Relaxed structures: AgCl

Films of AgCl with (110) faces were cut to different thicknesses. Each has the bulk's composition, and bare surfaces. The in-plane lattice was held at the bulk's, and all atoms relaxed.

The (110) surface of AgCl (Fm-3m), 3.9 Å film, relaxed in PBEsol:
4
Lattice="5.4475 0 0 0 3.852 0 0 0 14.926" pbc="T T F"
Cl 1.362 2.889 6.332
Ag 4.086 2.889 6.948
Ag 1.362 0.963 7.978
Cl 4.086 0.963 8.594

The (110) surface of AgCl (Fm-3m), 9.6 Å film, relaxed in PBEsol:
10
Lattice="5.4475 0 0 0 3.852 0 0 0 20.704" pbc="T T F"
Cl 1.362 2.889 6.481
Ag 4.086 2.889 6.686
Ag 1.362 0.963 8.335
Cl 4.086 0.963 8.45
Cl 1.362 2.889 10.352
Ag 4.086 2.889 10.352
Cl 4.086 0.963 12.254
Ag 1.362 0.963 12.369
Ag 4.086 2.889 14.018
Cl 1.362 2.889 14.223

The (110) surface of AgCl (Fm-3m), 15.4 Å film, relaxed in PBEsol:
16
Lattice="5.4475 0 0 0 3.852 0 0 0 26.4819" pbc="T T F"
Cl 1.362 2.889 6.441
Ag 4.086 2.889 6.752
Ag 1.362 0.963 8.256
Cl 4.086 0.963 8.511
Cl 1.362 2.889 10.284
Ag 4.086 2.889 10.471
Ag 1.362 0.963 12.177
Cl 4.086 0.963 12.346
Cl 1.362 2.889 14.136
Ag 4.086 2.889 14.305
Ag 1.362 0.963 16.011
Cl 4.086 0.963 16.198
Cl 1.362 2.889 17.971
Ag 4.086 2.889 18.226
Ag 1.362 0.963 19.73
Cl 4.086 0.963 20.041

The (110) surface of AgCl (Fm-3m), 21.2 Å film, relaxed in PBEsol:
22
Lattice="5.4475 0 0 0 3.852 0 0 0 32.2599" pbc="T T F"
Cl 1.362 2.889 6.454
Ag 4.086 2.889 6.726
Ag 1.362 0.963 8.28
Cl 4.086 0.963 8.486
Cl 1.362 2.889 10.311
Ag 4.086 2.889 10.429
Ag 1.362 0.963 12.23
Cl 4.086 0.963 12.305
Cl 1.362 2.889 14.19
Ag 4.086 2.889 14.224
Ag 1.362 0.963 16.13
Cl 4.086 0.963 16.13
Ag 4.086 2.889 18.036
Cl 1.362 2.889 18.07
Ag 1.362 0.963 20.03
Cl 4.086 0.963 19.955
Ag 4.086 2.889 21.831
Cl 1.362 2.889 21.949
Cl 4.086 0.963 23.774
Ag 1.362 0.963 23.98
Ag 4.086 2.889 25.533
Cl 1.362 2.889 25.806
